Relaxed structures: MnAl2

One point defect at a time was put into MnAl2: Al vacancy; Mn vacancy; C interstitial. The perfect cell has 24 atoms. Its lattice was held, and the atoms relaxed.

MnAl2 (Fddd), spin-polarized, relaxed in r2SCAN:
{"group": "Fddd", "origin": 2, "cell": {"a": 4.794, "b": 8.019, "c": 8.808}, "sites": [["Al", "16f", 0.125, 0.2974, 0.125], ["Mn", "8b", 0.125, 0.125, 0.625]]}

A neutral Al vacancy in MnAl2 (Fddd), 24-atom cell, spin-polarized, relaxed in r2SCAN:
23
Lattice="-4.7939 4.0095 -4.4038 4.7939 4.0095 4.4038 4.7939 4.0095 -4.4038" pbc="T T T"
Mn 1.198 6.365 -6.606
Al 2.265 9.136 -4.707
Al 0.025 5.382 -4.478
Al 2.491 6.427 -4.376
Al 4.7 10.436 -4.432
Al 4.926 5.126 -4.1
Al 3.611 8.815 -2.359
Mn -1.158 6.191 -2.308
Mn 1.198 2.011 -2.202
Al -1.283 3.568 -2.226
Al 3.68 3.568 -2.178
Al 1.198 4.653 -2.202
Al 1.198 7.406 -2.202
Al 5.992 7.434 -2.202
Mn 3.555 6.191 -2.096
Mn 2.471 8.024 -0.11
Al 2.402 2.632 -0.041
Mn 0.022 3.743 -0.019
Al 4.789 6.642 0.041
Mn 7.169 7.753 0.019
Mn 4.72 4.014 0.11
Al 2.372 5.382 0.075
Al 3.58 4.805 2.359

A neutral Al vacancy in MnAl2 (Fddd), 24-atom cell, spin-polarized, relaxed in PBEsol:
23
Lattice="-4.6807 3.9275 -4.2785 4.6807 3.9275 4.2785 4.6807 3.9275 -4.2785" pbc="T T T"
Mn 1.17 5.953 -6.418
Al 2.192 9.093 -4.539
Al 0.032 5.281 -4.328
Al 2.429 6.383 -4.267
Al 4.592 10.31 -4.29
Al 4.829 5.166 -4.018
Al 3.512 8.561 -2.272
Al -1.372 3.498 -2.156
Mn -1.1 5.994 -2.229
Al 3.712 3.498 -2.122
Al 1.17 4.469 -2.139
Al 1.17 7.215 -2.139
Al 5.851 7.195 -2.139
Mn 3.44 5.994 -2.05
Al 2.36 2.59 -0.064
Mn 2.407 7.872 -0.13
Mn 0.002 3.828 -0.021
Al 2.309 5.281 0.049
Mn 7.02 7.755 0.021
Mn 4.614 3.944 0.13
Al 4.661 6.517 0.064
Mn 5.851 5.83 2.139
Al 3.509 4.634 2.272

A neutral Mn vacancy in MnAl2 (Fddd), 24-atom cell, spin-polarized, relaxed in r2SCAN:
{"group": "I222", "cell": {"a": 8.019, "b": 8.808, "c": 9.588}, "sites": [["Al", "4e", 0.185, 0, 0], ["Al", "4f", 0.1717, 0, 0.5], ["Al", "8k", 0.0687, 0.2584, 0.3756], ["Al", "8k", 0.0855, 0.2492, 0.8776], ["Al", "8k", 0.173, 0.4953, 0.7537], ["Mn", "2d", 0, 0.5, 0], ["Mn", "4i", 0, 0, 0.2485], ["Mn", "8k", 0.2398, 0.2522, 0.1264]]}

A neutral Mn vacancy in MnAl2 (Fddd), 24-atom cell, spin-polarized, relaxed in PBEsol:
{"group": "I222", "cell": {"a": 7.855, "b": 8.557, "c": 9.361}, "sites": [["Al", "4e", 0.1763, 0, 0], ["Al", "4f", 0.1665, 0, 0.5], ["Al", "8k", 0.0697, 0.2522, 0.3748], ["Al", "8k", 0.0818, 0.2462, 0.8763], ["Al", "8k", 0.1829, 0.4941, 0.7553], ["Mn", "2d", 0, 0.5, 0], ["Mn", "4i", 0, 0, 0.2504], ["Mn", "8k", 0.2436, 0.2537, 0.1312]]}

A neutral C interstitial in MnAl2 (Fddd), 24-atom cell, spin-polarized, relaxed in r2SCAN (doubtful):
{"group": "P-1", "cell": {"a": 7.645, "b": 7.645, "c": 7.645, "alpha": 102.34, "beta": 109.66, "gamma": 116.74}, "sites": [["Al", "2i", 0.1688, 0.9845, 0.5557], ["Al", "2i", 0.1704, 0.3585, 0.4291], ["Al", "2i", 0.1737, 0.8572, 0.944], ["Al", "2i", 0.175, 0.4907, 0.0733], ["Al", "2i", 0.3218, 0.3848, 0.8116], ["Al", "2i", 0.3273, 0.8915, 0.3157], ["Al", "2i", 0.3318, 0.2679, 0.1851], ["Al", "2i", 0.3337, 0.774, 0.6888], ["C", "1g", 0, 0.5, 0.5], ["Mn", "2i", 0.0009, 0.9448, 0.184], ["Mn", "2i", 0.0043, 0.4304, 0.7067], ["Mn", "2i", 0.4905, 0.1794, 0.9312], ["Mn", "2i", 0.4924, 0.3093, 0.555]]}

A neutral C interstitial in MnAl2 (Fddd), 24-atom cell, spin-polarized, relaxed in PBEsol:
{"group": "P-1", "cell": {"a": 7.459, "b": 7.459, "c": 7.459, "alpha": 102.27, "beta": 110.0, "gamma": 116.46}, "sites": [["Al", "2i", 0.1729, 0.9859, 0.5587], ["Al", "2i", 0.1742, 0.857, 0.942], ["Al", "2i", 0.1815, 0.3638, 0.4325], ["Al", "2i", 0.1829, 0.4957, 0.075], ["Al", "2i", 0.3256, 0.3856, 0.8133], ["Al", "2i", 0.333, 0.8962, 0.3159], ["Al", "2i", 0.3343, 0.2689, 0.1864], ["Al", "2i", 0.3393, 0.7767, 0.6957], ["C", "1g", 0, 0.5, 0.5], ["Mn", "2i", 0.0013, 0.9462, 0.1871], ["Mn", "2i", 0.0013, 0.5729, 0.2936], ["Mn", "2i", 0.4918, 0.1793, 0.9309], ["Mn", "2i", 0.4954, 0.3088, 0.5591]]}
